Relaxed structures from a DFT study of interstitial Ti in AlAs (F-43m)

They can include metastable forms and reference structures, such as a clean host or a free molecule. Learned potentials proposed many of the starting structures, and made any amorphous part.

A periodic cell (Al27As27Ti, charge +4), relaxed in r2SCAN:
55
Lattice="-8.5181 0 8.5181 0 8.5181 8.5181 -8.5181 8.5181 0" pbc="T T T"
Al -0.099 0.077 0.082
Al -2.771 2.742 0.073
Al -5.684 5.675 0.181
Al -2.76 0.076 2.745
Al -0.093 2.743 2.751
Al -5.677 2.846 2.849
Al -2.873 5.646 2.851
Al -8.502 5.673 2.861
Al -5.699 8.478 2.862
As -4.275 4.247 4.258
As -7.097 7.074 4.266
As -9.941 9.921 4.295
Al -5.695 0.189 5.667
Al -8.514 2.846 5.682
Al -2.868 2.845 5.662
Al -11.183 5.676 5.677
Al -5.688 5.653 5.674
Al -0.204 5.677 5.66
Al -8.5 8.477 5.665
Al -2.879 8.48 5.68
Al -5.693 11.162 5.67
As -7.107 4.247 7.085
As -9.924 7.119 7.126
As -4.279 7.074 7.082
As -7.135 9.907 7.117
As -12.76 9.952 7.122
As -9.969 12.745 7.112
Al -5.703 2.845 8.493
Al -8.512 5.646 8.488
Al -2.874 5.673 8.487
Al -11.356 8.522 8.525
Al -5.679 8.48 8.482
Al -8.534 11.345 8.517
As -9.951 4.274 9.929
As -7.15 7.122 9.896
As -15.587 9.922 9.939
As -9.953 9.948 9.926
As -4.307 9.921 9.925
As -12.77 12.745 9.91
As -9.947 15.558 9.932
As -12.755 7.119 9.957
As -7.13 12.745 9.952
Al -5.703 5.678 11.156
Al -8.551 8.525 11.328
Al -11.364 11.345 11.343
As -9.981 7.122 12.73
As -12.764 9.908 12.744
As -7.147 9.956 12.732
As -9.93 12.745 12.748
As -15.622 12.761 12.777
As -12.795 15.591 12.775
Ti -14.209 14.186 14.189
As -9.956 9.921 15.57
As -12.794 12.759 15.602
As -15.624 15.59 15.602

A periodic cell (Al27As27Ti, charge +2, atomic moments summing to 1.5 μB), relaxed in r2SCAN:
55
Lattice="-8.5181 0 8.5181 0 8.5181 8.5181 -8.5181 8.5181 0" pbc="T T T"
Al -0.015 0.02 0.015
Al -2.836 2.832 0.026
Al -5.726 5.711 0.023
Al -2.833 0.02 2.835
Al -0.029 2.831 2.837
Al -8.521 5.711 2.82
Al -5.715 8.539 2.832
Al -5.688 2.854 2.858
Al -2.863 5.688 2.861
As -4.276 4.273 4.272
As -7.105 7.11 4.27
As -9.958 9.953 4.279
Al -5.714 0.019 5.712
Al -8.519 2.829 5.71
Al -2.861 2.855 5.686
Al -5.686 5.689 5.686
Al -0.026 5.711 5.724
Al -8.545 8.512 5.65
Al -2.833 8.54 5.712
Al -11.274 5.782 5.785
Al -5.847 11.279 5.841
As -7.104 4.275 7.104
As -4.27 7.11 7.104
As -12.788 9.953 7.105
As -9.954 12.777 7.11
As -9.904 7.14 7.162
As -7.172 9.859 7.174
Al -5.71 2.83 8.52
Al -8.532 5.639 8.531
Al -2.821 5.709 8.522
Al -11.418 8.511 8.518
Al -5.647 8.512 8.544
Al -8.532 11.386 8.529
As -7.162 7.142 9.9
As -9.888 9.856 9.885
As -15.639 9.959 9.946
As -9.947 15.641 9.946
As -9.961 4.278 9.959
As -12.795 7.109 9.959
As -4.277 9.953 9.957
As -12.771 12.777 9.959
As -7.112 12.777 9.951
Al -11.213 11.275 11.219
Al -5.793 5.783 11.28
Al -8.52 8.511 11.415
As -9.961 7.11 12.792
As -12.791 10.01 12.789
As -7.107 9.952 12.785
As -15.63 12.779 12.809
Ti -12.791 12.772 12.787
As -9.954 12.779 12.771
As -12.791 15.62 12.791
As -9.945 9.957 15.637
As -12.81 12.781 15.623
As -15.638 15.641 15.636

A periodic cell (Al27As27Ti, atomic moments summing to 1.6 μB), relaxed in r2SCAN:
55
Lattice="-8.5181 0 8.5181 0 8.5181 8.5181 -8.5181 8.5181 0" pbc="T T T"
Al -2.848 5.679 2.849
Al -8.515 11.358 2.853
As -7.094 7.089 4.242
As -4.259 4.246 4.262
As -9.935 9.934 4.267
Al -8.516 8.491 5.649
Al -5.671 5.68 5.674
Al -11.351 11.35 5.688
Al -8.513 14.192 5.724
Al -11.28 5.731 5.761
Al -5.787 11.293 5.789
As -7.09 4.26 7.091
As -9.903 7.116 7.137
As -4.238 7.087 7.096
As -12.773 9.934 7.102
As -7.129 9.868 7.137
As -9.927 12.762 7.111
Al -8.52 0.037 8.517
Al -8.516 5.637 8.523
Al -11.392 8.491 8.523
Al -5.641 8.489 8.521
Al -8.517 11.344 8.522
Al -14.186 11.358 8.522
Al -2.851 11.359 8.518
Al -11.311 14.192 8.525
Al -5.725 14.195 8.516
As -12.798 7.088 9.944
As -7.131 7.118 9.908
As -9.903 9.868 9.908
As -4.262 9.934 9.94
As -15.612 9.963 9.943
As -12.748 12.799 9.925
As -7.109 12.764 9.93
As -9.923 15.649 9.924
As -9.947 4.259 9.95
Al -11.249 11.297 11.25
Al -5.755 5.73 11.283
Al -8.523 14.195 11.316
Al -14.203 8.531 11.354
Al -8.519 8.49 11.396
Al -5.685 11.351 11.353
Al -11.346 17.028 11.352
As -9.926 12.802 12.748
As -9.942 7.087 12.799
As -7.1 9.935 12.775
As -12.779 9.964 12.778
As -15.629 12.798 12.808
Ti -12.778 12.795 12.778
As -12.776 15.628 12.781
Al -11.353 8.53 14.203
Al -8.521 11.36 14.186
Al -14.206 17.028 14.209
As -9.945 9.966 15.611
As -12.81 12.8 15.633
As -15.634 15.649 15.632

A periodic cell (Al27As27Ti, charge -2), relaxed in r2SCAN:
55
Lattice="-8.5181 0 8.5181 0 8.5181 8.5181 -8.5181 8.5181 0" pbc="T T T"
Al -5.75 5.757 0.006
Al -2.8 0.032 2.775
Al -5.689 8.487 2.805
As -7.09 7.072 4.243
As -9.91 9.94 4.231
As -4.231 4.242 4.256
Al -5.71 11.207 5.624
Al -5.662 5.658 5.672
Al -14.135 8.471 5.709
Al -8.523 8.485 5.651
Al -2.816 8.478 5.674
Al -11.319 11.338 5.68
Al -8.48 14.191 5.746
As -7.084 4.239 7.096
As -9.931 7.081 7.079
As -4.235 7.067 7.101
As -12.748 9.932 7.099
As -7.1 9.868 7.103
As -9.903 12.753 7.113
Al -8.499 5.674 8.508
Al -11.34 8.496 8.505
Al -5.658 8.472 8.531
Al -0.065 8.544 8.529
Al -14.183 11.328 8.523
Al -8.486 11.324 8.521
Al -11.334 14.162 8.527
As -9.95 4.271 9.906
As -12.763 7.089 9.926
As -15.636 9.937 9.936
As -4.251 9.961 9.893
As -12.75 12.74 9.942
As -7.082 12.77 9.93
As -9.933 15.599 9.931
As -7.063 7.054 9.956
As -9.895 9.893 9.95
Al -8.531 2.855 11.323
Al -8.515 14.177 11.34
Al -11.339 5.679 11.36
Al -8.46 8.479 11.388
Al -11.333 11.319 11.357
Al -5.665 11.339 11.355
Al -14.12 14.163 11.374
As -12.757 9.872 12.744
As -15.646 12.688 12.736
As -12.697 15.742 12.652
As -9.896 7.066 12.795
As -7.048 9.912 12.803
As -9.927 12.763 12.765
Al -11.339 14.264 14.093
Al -8.503 11.335 14.184
Ti -14.179 14.186 14.194
As -9.974 9.968 15.599
As -12.818 12.728 15.566
As -15.698 15.758 15.689
Al -11.371 11.387 17.007

A periodic cell (Al27As27Ti, charge -2, atomic moments summing to 1.4 μB), relaxed in r2SCAN:
55
Lattice="-8.5181 0 8.5181 0 8.5181 8.5181 -8.5181 8.5181 0" pbc="T T T"
Al -0.003 0.016 0.013
Al -5.705 5.689 0.068
Al -2.762 0.043 2.761
As -4.237 4.24 4.239
As -7.086 7.083 4.247
As -9.896 9.944 4.235
Al -5.666 11.28 5.645
Al -5.657 5.658 5.663
Al -0.048 5.681 5.696
Al -8.519 8.486 5.667
Al -11.34 11.329 5.661
As -7.078 4.242 7.089
As -9.952 7.062 7.06
As -4.242 7.082 7.094
As -12.77 9.908 7.069
As -7.094 9.897 7.096
As -9.938 12.749 7.102
Al -8.494 5.688 8.497
Al -11.349 8.489 8.491
Al -5.672 8.476 8.525
Al -14.151 11.339 8.504
Al -8.507 11.328 8.513
Al -11.346 14.17 8.524
As -9.919 4.262 9.903
As -12.76 7.103 9.94
As -15.587 9.94 9.927
As -9.917 9.904 9.931
As -4.248 9.943 9.897
As -7.106 12.748 9.948
As -12.76 12.768 9.949
As -9.904 15.599 9.912
As -7.057 7.046 9.962
Al -8.513 2.825 11.319
Al -11.34 5.666 11.342
Al -5.664 11.329 11.35
Al -14.184 8.509 11.353
Al -8.482 8.481 11.363
Al -11.341 11.341 11.355
Al -14.113 14.189 11.428
Al -8.52 14.171 11.359
As -12.656 15.776 12.649
As -9.938 7.098 12.767
As -12.756 9.915 12.764
As -7.074 9.914 12.781
As -15.719 12.709 12.792
As -9.933 12.765 12.775
Al -11.387 14.226 14.086
Al -11.346 8.507 14.192
Al -8.497 11.336 14.173
Ti -14.143 14.189 14.161
Al -14.179 16.97 14.176
As -9.929 9.941 15.602
As -12.821 12.73 15.705
As -15.689 15.656 15.691
Al -11.344 11.342 17.027

A periodic cell (Al27As27Ti, charge -2, atomic moments summing to 2.1 μB), relaxed in r2SCAN:
55
Lattice="-8.5181 0 8.5181 0 8.5181 8.5181 -8.5181 8.5181 0" pbc="T T T"
Al -0.006 0.011 0.014
Al -2.788 0.006 2.788
Al -8.525 11.306 2.808
As -4.242 4.24 4.246
As -7.084 7.09 4.25
As -9.919 9.919 4.244
Al -5.66 5.661 5.667
Al -14.17 8.503 5.668
Al -8.507 8.502 5.678
Al -11.348 11.322 5.667
Al -8.528 14.179 5.681
As -7.086 4.244 7.093
As -9.938 7.072 7.072
As -4.243 7.089 7.089
As -12.77 9.926 7.094
As -7.083 9.929 7.09
As -9.931 12.755 7.087
Al -8.506 5.67 8.511
Al -11.353 8.491 8.498
Al -5.671 8.496 8.513
Al -8.506 11.336 8.509
Al -2.81 11.307 8.527
Al -14.165 11.35 8.517
Al -11.342 14.174 8.507
Al -5.679 14.186 8.518
As -9.925 4.237 9.923
As -12.768 7.089 9.929
As -7.069 7.067 9.945
As -15.591 9.929 9.929
As -9.922 9.912 9.929
As -4.244 9.921 9.92
As -12.753 12.776 9.937
As -7.085 12.756 9.933
As -9.909 15.597 9.915
Al -11.347 5.662 11.342
Al -8.5 14.172 11.345
Al -14.168 8.507 11.356
Al -8.493 8.487 11.357
Al -11.348 11.345 11.352
Al -5.663 11.323 11.351
Al -14.146 14.166 11.389
As -15.71 12.711 12.713
As -12.695 15.744 12.69
As -9.932 7.086 12.767
As -12.768 9.943 12.775
As -7.088 9.923 12.777
As -9.932 12.776 12.761
Al -11.351 8.506 14.177
Al -8.509 11.348 14.173
Al -14.179 11.365 14.187
Ti -14.186 14.204 14.169
Al -11.39 14.172 14.159
As -9.924 9.929 15.597
As -12.71 12.722 15.704
As -15.689 15.677 15.679

A periodic cell (Al27As27Ti, charge -4), relaxed in r2SCAN:
55
Lattice="-8.5181 0 8.5181 0 8.5181 8.5181 -8.5181 8.5181 0" pbc="T T T"
Al -5.68 5.732 0.061
Al -8.518 11.292 2.808
As -4.228 4.225 4.246
As -7.089 7.086 4.244
As -9.928 9.894 4.233
Al -5.656 5.655 5.662
Al -0.04 5.683 5.672
Al -8.5 8.514 5.68
Al -11.326 11.3 5.674
As -7.053 9.97 7.043
As -7.078 4.239 7.093
As -9.907 7.077 7.092
As -4.243 7.091 7.092
As -12.772 9.9 7.088
As -9.93 12.752 7.089
Al -8.507 5.651 8.535
Al -11.33 8.492 8.505
Al -5.687 8.517 8.496
Al -14.163 11.331 8.515
Al -8.488 11.339 8.501
Al -2.847 11.316 8.47
Al -11.336 14.164 8.52
Al -8.53 17.022 8.519
As -9.942 4.202 9.907
As -7.065 7.073 9.938
As -15.598 9.92 9.905
As -9.905 9.931 9.934
As -4.247 9.921 9.904
As -12.779 12.78 9.943
As -7.075 12.754 9.942
As -9.916 15.588 9.922
As -12.745 7.114 9.962
Al -11.322 5.652 11.335
Al -2.806 8.493 11.295
Al -11.34 11.363 11.345
Al -8.514 14.161 11.341
Al -14.186 8.52 11.354
Al -8.477 8.491 11.361
Al -5.664 11.303 11.353
Al -14.177 14.174 11.416
As -15.798 12.752 12.698
As -12.668 15.718 12.686
As -9.946 7.108 12.76
As -7.05 9.887 12.808
As -12.774 9.952 12.763
As -9.926 12.769 12.784
Al -14.165 11.429 14.108
Al -11.358 8.524 14.178
Al -8.491 11.327 14.175
Ti -14.171 14.173 14.163
Al -11.354 14.224 14.158
Al -14.177 16.914 14.239
As -9.915 9.929 15.591
As -15.705 15.649 15.694
As -12.769 12.812 15.752

A periodic cell (Al27As27Ti, charge -4, atomic moments summing to 1.6 μB), relaxed in r2SCAN:
55
Lattice="-8.5181 0 8.5181 0 8.5181 8.5181 -8.5181 8.5181 0" pbc="T T T"
Al -2.804 2.795 0.008
Al -8.526 11.304 2.81
As -4.239 4.243 4.247
As -7.093 7.087 4.243
As -9.925 9.92 4.251
Al -5.667 5.659 5.668
Al -14.175 8.494 5.68
Al -8.511 8.5 5.681
Al -11.332 11.336 5.68
As -7.091 4.242 7.092
As -9.934 7.074 7.078
As -4.244 7.089 7.091
As -12.761 9.93 7.092
As -7.081 9.934 7.081
As -9.912 12.77 7.089
Al -8.509 5.674 8.519
Al -11.345 8.489 8.504
Al -5.676 8.505 8.515
Al -0.031 8.508 8.534
Al -14.18 11.333 8.517
Al -8.498 11.342 8.509
Al -11.344 14.161 8.512
As -9.925 4.243 9.927
As -12.771 7.082 9.923
As -7.07 7.078 9.937
As -15.612 9.917 9.922
As -9.917 9.918 9.934
As -4.244 9.925 9.926
As -12.77 12.765 9.937
As -7.079 12.771 9.921
As -9.93 15.586 9.928
Al -11.332 5.673 11.343
Al -14.178 8.502 11.339
Al -5.67 11.335 11.341
Al -8.511 14.161 11.344
Al -11.313 17.028 11.317
Al -8.486 8.486 11.364
Al -11.346 11.341 11.351
Al -14.161 14.177 11.381
As -15.699 12.718 12.676
As -12.701 15.725 12.695
As -9.916 7.08 12.782
As -12.778 9.935 12.769
As -7.076 9.929 12.775
As -9.939 12.772 12.771
Al -11.345 8.505 14.173
Al -8.513 11.336 14.176
Al -14.193 11.372 14.178
Al -16.992 14.185 14.213
Ti -14.185 14.187 14.183
Al -11.382 14.18 14.17
As -9.931 9.926 15.599
As -12.7 12.708 15.69
As -15.669 15.724 15.681
Al -14.199 14.189 17.003

A periodic cell (Al27As27Ti, charge -3, atomic moments summing to 1 μB), relaxed in r2SCAN:
55
Lattice="-8.5181 0 8.5181 0 8.5181 8.5181 -8.5181 8.5181 0" pbc="T T T"
Al -8.522 11.319 2.811
As -7.089 7.086 4.245
As -9.925 9.926 4.248
As -4.234 4.24 4.251
Al -5.684 11.293 5.638
Al -5.662 5.66 5.67
Al -8.514 8.499 5.672
Al -11.328 11.338 5.688
As -7.084 4.237 7.094
As -9.926 7.08 7.086
As -4.24 7.086 7.096
As -12.757 9.916 7.089
As -7.096 9.918 7.093
As -9.905 12.77 7.095
Al -14.201 5.726 8.514
Al -8.505 5.667 8.514
Al -11.337 8.496 8.51
Al -5.677 8.495 8.517
Al -0.047 8.527 8.53
Al -14.166 11.33 8.515
Al -8.493 11.346 8.521
Al -11.337 14.162 8.519
As -9.935 4.24 9.914
As -12.755 7.092 9.935
As -7.074 7.067 9.94
As -15.611 9.924 9.919
As -9.9 9.918 9.944
As -4.259 9.943 9.911
As -12.764 12.762 9.942
As -7.072 12.782 9.925
As -9.931 15.596 9.932
Al -11.334 5.668 11.346
Al -14.185 8.503 11.335
Al -2.805 8.532 11.305
Al -8.512 14.167 11.344
Al -8.472 8.486 11.377
Al -11.333 11.343 11.351
Al -5.676 11.337 11.354
Al -14.167 14.17 11.372
As -12.762 9.921 12.749
As -15.684 12.697 12.716
As -12.684 15.699 12.659
As -9.922 7.083 12.774
As -7.049 9.904 12.8
As -9.932 12.774 12.778
Al -11.345 8.503 14.177
Al -8.5 11.332 14.171
Al -17.018 14.199 14.205
Ti -14.189 14.207 14.187
Al -11.354 14.23 14.155
Al -14.153 16.951 14.223
As -9.946 9.947 15.592
As -12.774 12.712 15.631
As -15.705 15.705 15.699
Al -11.36 11.341 17.013

A periodic cell (Al27As27Ti, charge -3, atomic moments summing to 1.9 μB), relaxed in r2SCAN:
55
Lattice="-8.5181 0 8.5181 0 8.5181 8.5181 -8.5181 8.5181 0" pbc="T T T"
Al -11.316 8.511 2.807
Al -8.52 11.311 2.81
As -4.242 4.24 4.25
As -7.087 7.089 4.248
As -9.917 9.92 4.246
Al -5.665 0.01 5.67
Al -5.665 5.664 5.67
Al -8.506 8.499 5.683
Al -11.331 11.333 5.673
Al -8.469 14.168 5.71
As -7.089 4.24 7.089
As -9.941 7.077 7.073
As -4.247 7.09 7.092
As -12.762 9.933 7.086
As -7.08 9.94 7.079
As -9.921 12.769 7.095
Al -8.512 5.664 8.505
Al -11.355 8.495 8.496
Al -5.682 8.5 8.509
Al -14.182 11.329 8.514
Al -8.502 11.337 8.505
Al -2.809 11.313 8.528
Al -11.345 14.175 8.509
Al -5.692 14.163 8.488
Al -8.533 17.029 8.536
As -9.925 4.237 9.927
As -12.767 7.075 9.92
As -7.082 7.076 9.936
As -15.602 9.915 9.934
As -9.926 9.91 9.929
As -4.245 9.918 9.922
As -12.762 12.764 9.928
As -7.09 12.763 9.929
As -9.926 15.591 9.929
Al -5.667 11.329 11.344
Al -8.506 14.173 11.35
Al -11.337 5.663 11.354
Al -14.165 8.496 11.35
Al -8.496 8.493 11.363
Al -11.351 11.336 11.354
Al -14.161 14.164 11.366
As -15.69 12.723 12.672
As -12.719 15.73 12.691
As -9.908 7.075 12.787
As -12.772 9.94 12.78
As -7.089 9.934 12.768
As -9.93 12.768 12.762
Al -11.344 8.499 14.177
Al -8.517 11.333 14.184
Al -14.187 11.394 14.19
Ti -14.191 14.198 14.186
Al -11.377 14.171 14.152
As -9.932 9.921 15.611
As -12.683 12.726 15.692
As -15.653 15.736 15.681

A periodic cell (Al27As27Ti, charge -3, atomic moments summing to 2.4 μB), relaxed in r2SCAN:
55
Lattice="-8.5181 0 8.5181 0 8.5181 8.5181 -8.5181 8.5181 0" pbc="T T T"
Al -2.78 2.763 0.039
Al -0.056 0.052 0.073
Al -2.756 0.052 2.766
Al -0.036 2.757 2.781
As -4.246 4.244 4.245
As -7.086 7.095 4.249
As -9.924 9.936 4.268
Al -5.665 5.654 5.671
Al -8.504 8.506 5.682
Al -11.348 11.343 5.688
As -7.086 4.243 7.092
As -9.932 7.073 7.072
As -4.247 7.098 7.089
As -12.77 9.921 7.078
As -7.088 9.936 7.092
As -9.922 12.775 7.092
Al -8.505 5.671 8.513
Al -11.359 8.479 8.494
Al -5.678 8.508 8.513
Al -14.168 11.334 8.506
Al -8.502 11.348 8.508
Al -11.354 14.165 8.508
As -9.925 4.26 9.928
As -12.783 7.072 9.913
As -7.067 7.073 9.938
As -15.59 9.935 9.934
As -9.926 9.905 9.929
As -4.262 9.935 9.928
As -12.766 12.771 9.929
As -7.088 12.775 9.922
As -9.929 15.59 9.933
Al -11.344 5.672 11.343
Al -14.173 8.504 11.341
Al -11.35 11.345 11.348
Al -5.684 11.341 11.345
Al -8.489 8.476 11.363
Al -14.152 14.177 11.386
Al -8.5 14.164 11.35
As -15.689 12.692 12.675
As -12.664 15.724 12.67
As -9.915 7.069 12.79
As -12.766 9.933 12.763
As -7.078 9.922 12.772
As -9.93 12.768 12.768
Al -11.344 8.509 14.178
Al -8.501 11.334 14.175
Al -14.19 11.356 14.186
Al -16.973 14.172 14.223
Ti -14.188 14.174 14.187
Al -11.379 14.174 14.161
Al -14.188 16.985 14.187
As -9.926 9.932 15.595
As -12.679 12.689 15.684
As -15.703 15.741 15.706
Al -14.221 14.175 16.982

A periodic cell (Al27As27Ti, charge -1, atomic moments summing to 1.1 μB), relaxed in r2SCAN:
55
Lattice="-8.5181 0 8.5181 0 8.5181 8.5181 -8.5181 8.5181 0" pbc="T T T"
Al -2.848 5.677 2.847
Al -11.342 8.512 2.845
Al -8.509 11.358 2.867
As -7.096 7.087 4.242
As -4.26 4.244 4.264
As -9.931 9.936 4.266
Al -5.673 5.68 5.677
Al -11.294 5.755 5.707
Al -8.525 8.482 5.653
Al -11.347 11.346 5.692
Al -8.51 14.186 5.711
Al -5.795 11.288 5.769
As -7.09 4.252 7.094
As -9.913 7.1 7.131
As -4.239 7.088 7.099
As -12.779 9.938 7.107
As -7.128 9.861 7.136
As -9.928 12.765 7.116
Al -8.519 0.03 8.512
Al -8.516 5.633 8.528
Al -11.391 8.487 8.518
Al -5.638 8.486 8.534
Al -8.519 11.339 8.525
Al -14.176 11.366 8.538
Al -11.324 14.188 8.537
Al -5.711 14.187 8.499
As -9.948 4.248 9.949
As -12.799 7.087 9.942
As -7.116 7.101 9.923
As -9.906 9.865 9.918
As -4.25 9.94 9.94
As -15.614 9.96 9.944
As -12.742 12.795 9.934
As -7.108 12.77 9.926
As -9.924 15.653 9.922
Al -5.731 5.744 11.336
Al -11.248 11.297 11.272
Al -5.686 11.349 11.348
Al -8.531 14.198 11.325
Al -14.199 8.532 11.367
Al -8.51 8.483 11.396
As -9.923 12.805 12.739
As -9.944 7.086 12.798
As -7.102 9.941 12.779
As -12.784 9.974 12.777
As -15.635 12.792 12.81
Ti -12.78 12.798 12.777
As -12.773 15.669 12.776
Al -11.364 8.533 14.19
Al -8.53 11.367 14.175
Al -14.2 17.032 14.198
As -9.945 9.964 15.604
As -12.815 12.791 15.613
As -15.63 15.647 15.623
Al -11.377 11.366 17.02

A periodic cell (Al27As27Ti, charge -1, atomic moments summing to 1.8 μB), relaxed in r2SCAN:
55
Lattice="-8.5181 0 8.5181 0 8.5181 8.5181 -8.5181 8.5181 0" pbc="T T T"
Al -0.039 0.037 0.031
Al -2.797 0.033 2.781
Al -0.012 2.797 2.803
Al -2.828 5.657 2.83
As -7.079 7.088 4.246
As -4.245 4.236 4.25
As -9.92 9.926 4.256
Al -11.29 5.691 5.639
Al -5.681 11.3 5.646
Al -5.664 5.66 5.67
Al -8.503 8.491 5.673
Al -11.339 11.341 5.683
Al -8.524 14.181 5.692
As -7.076 4.234 7.089
As -9.912 7.082 7.104
As -4.244 7.091 7.087
As -12.761 9.916 7.084
As -7.092 9.917 7.088
As -9.926 12.763 7.107
Al -8.488 5.654 8.512
Al -11.347 8.495 8.507
Al -5.68 8.492 8.508
Al -14.173 11.33 8.51
Al -8.495 11.341 8.51
Al -2.818 11.331 8.514
Al -11.346 14.183 8.516
Al -5.713 14.213 8.526
As -9.928 4.247 9.92
As -12.765 7.076 9.924
As -7.08 7.074 9.941
As -15.601 9.93 9.935
As -9.915 9.916 9.929
As -4.266 9.944 9.908
As -12.757 12.762 9.93
As -7.097 12.774 9.931
As -9.93 15.603 9.938
Al -14.182 8.498 11.339
Al -11.334 11.339 11.344
Al -5.684 11.345 11.348
Al -14.169 14.173 11.349
Al -8.492 8.491 11.36
Al -8.506 14.181 11.353
As -15.68 12.712 12.717
As -12.661 15.674 12.678
As -9.927 7.078 12.772
As -12.759 9.923 12.75
As -7.066 9.907 12.775
As -9.91 12.752 12.771
Al -11.347 8.507 14.182
Al -8.487 11.324 14.184
Ti -14.168 14.238 14.196
Al -14.191 16.995 14.211
As -9.941 9.942 15.601
As -12.75 12.714 15.632
As -15.717 15.699 15.696

A periodic cell (Al27As27Ti, charge -1, atomic moments summing to 2.4 μB), relaxed in r2SCAN:
55
Lattice="-8.5181 0 8.5181 0 8.5181 8.5181 -8.5181 8.5181 0" pbc="T T T"
Al -0.025 0.01 0.028
Al -2.795 2.782 0.019
Al -2.788 0.009 2.798
Al -8.535 11.298 2.803
As -4.243 4.245 4.248
As -7.087 7.088 4.248
As -9.927 9.922 4.259
Al -5.666 5.663 5.669
Al -8.504 8.502 5.679
Al -11.344 11.341 5.678
As -7.087 4.244 7.091
As -9.925 7.082 7.088
As -4.245 7.089 7.09
As -12.767 9.922 7.087
As -7.086 9.932 7.09
As -9.923 12.769 7.088
Al -8.506 5.665 8.511
Al -11.348 8.497 8.504
Al -5.672 8.505 8.509
Al -14.178 11.34 8.51
Al -8.505 11.348 8.508
Al -11.346 14.175 8.509
As -9.924 4.239 9.929
As -12.765 7.085 9.927
As -7.083 7.084 9.928
As -15.599 9.921 9.927
As -9.925 9.923 9.928
As -4.249 9.922 9.932
As -12.767 12.767 9.931
As -7.084 12.767 9.926
As -9.925 15.592 9.93
Al -11.343 5.667 11.346
Al -14.176 8.502 11.349
Al -11.346 11.347 11.347
Al -5.671 11.341 11.348
Al -14.184 14.181 11.349
Al -8.504 14.173 11.349
Al -8.5 8.498 11.352
As -15.684 12.702 12.689
As -12.69 15.688 12.688
As -9.925 7.086 12.768
As -12.766 9.933 12.766
As -7.083 9.923 12.77
As -9.929 12.767 12.768
Al -11.347 8.505 14.179
Al -14.186 11.346 14.187
Al -8.505 11.342 14.18
Al -17.026 14.184 14.189
Ti -14.188 14.206 14.186
Al -11.346 14.18 14.187
Al -14.185 17.021 14.188
As -9.923 9.923 15.6
As -12.692 12.7 15.683
As -15.683 15.689 15.686
Al -14.185 14.182 17.027

A periodic cell (Al27As27Ti, charge +1, atomic moments summing to 2.1 μB), relaxed in r2SCAN:
55
Lattice="-8.5181 0 8.5181 0 8.5181 8.5181 -8.5181 8.5181 0" pbc="T T T"
Al -0.017 0.021 0.013
Al -2.846 2.837 0.017
Al -5.714 5.7 0.012
Al -2.84 0.013 2.841
Al -0.02 2.836 2.845
Al -8.531 5.699 2.833
Al -5.707 8.523 2.838
Al -5.693 2.851 2.854
Al -2.859 5.687 2.857
As -4.274 4.268 4.272
As -7.112 7.105 4.271
As -9.955 9.95 4.278
Al -5.706 0.012 5.707
Al -8.527 2.837 5.699
Al -2.856 2.851 5.692
Al -5.69 5.687 5.688
Al -0.015 5.697 5.711
Al -8.534 8.522 5.665
Al -2.842 8.522 5.705
Al -11.285 5.779 5.779
Al -5.783 11.275 5.783
As -7.107 4.27 7.107
As -4.272 7.104 7.111
As -12.788 9.95 7.109
As -9.951 12.782 7.112
As -9.907 7.144 7.159
As -7.149 9.898 7.153
Al -5.701 2.834 8.528
Al -8.532 5.647 8.533
Al -2.833 5.698 8.53
Al -11.403 8.521 8.53
Al -5.659 8.521 8.535
Al -8.532 11.383 8.532
As -7.157 7.145 9.906
As -9.912 9.896 9.912
As -12.783 12.788 9.942
As -7.113 12.784 9.949
As -9.946 15.639 9.944
As -9.959 4.271 9.957
As -12.795 7.103 9.951
As -15.634 9.951 9.95
As -4.276 9.952 9.956
Al -5.778 5.778 11.284
Al -11.28 11.274 11.277
Al -8.53 8.52 11.402
As -9.953 7.103 12.792
As -12.792 9.943 12.788
As -7.109 9.949 12.788
As -15.636 12.788 12.797
Ti -12.792 12.799 12.788
As -9.947 12.79 12.781
As -12.791 15.639 12.791
As -9.953 9.953 15.628
As -12.8 12.791 15.636
As -15.641 15.64 15.636

A periodic cell (Al27As27Ti, charge +3, atomic moments summing to 0.7 μB), relaxed in r2SCAN:
55
Lattice="-8.5181 0 8.5181 0 8.5181 8.5181 -8.5181 8.5181 0" pbc="T T T"
Al -0.094 0.065 0.073
Al -2.791 2.777 0.055
Al -5.69 5.682 0.159
Al -2.773 0.064 2.749
Al -5.678 2.835 2.848
Al -0.082 2.771 2.761
Al -2.866 5.653 2.849
Al -8.508 5.665 2.853
Al -5.699 8.485 2.854
As -4.275 4.249 4.255
As -7.104 7.077 4.259
As -9.944 9.924 4.28
Al -5.699 0.131 5.665
Al -8.516 2.836 5.683
Al -2.867 2.838 5.66
Al -11.205 5.68 5.672
Al -5.691 5.659 5.672
Al -0.166 5.688 5.665
Al -8.509 8.486 5.665
Al -2.869 8.486 5.681
Al -5.691 11.184 5.67
As -7.108 4.25 7.086
As -9.927 7.116 7.12
As -4.278 7.078 7.083
As -12.771 9.941 7.108
As -7.129 9.904 7.113
As -9.967 12.747 7.102
Al -5.703 2.838 8.493
Al -8.515 5.653 8.494
Al -2.872 5.667 8.488
Al -11.36 8.521 8.521
Al -5.68 8.486 8.492
Al -8.531 11.345 8.511
As -9.951 4.278 9.929
As -7.143 7.118 9.905
As -15.6 9.925 9.936
As -9.956 9.95 9.924
As -4.297 9.926 9.923
As -12.778 12.747 9.911
As -9.95 15.561 9.93
As -12.759 7.116 9.956
As -7.124 12.741 9.952
Al -5.698 5.688 11.192
Al -8.549 8.525 11.33
Al -11.37 11.345 11.347
As -9.972 7.118 12.738
As -7.138 9.944 12.742
As -12.747 15.596 12.749
As -12.767 9.903 12.75
As -15.63 12.725 12.767
As -9.928 12.742 12.754
Ti -14.216 14.202 14.182
As -9.957 9.927 15.583
As -12.782 12.744 15.614
As -15.649 15.596 15.652
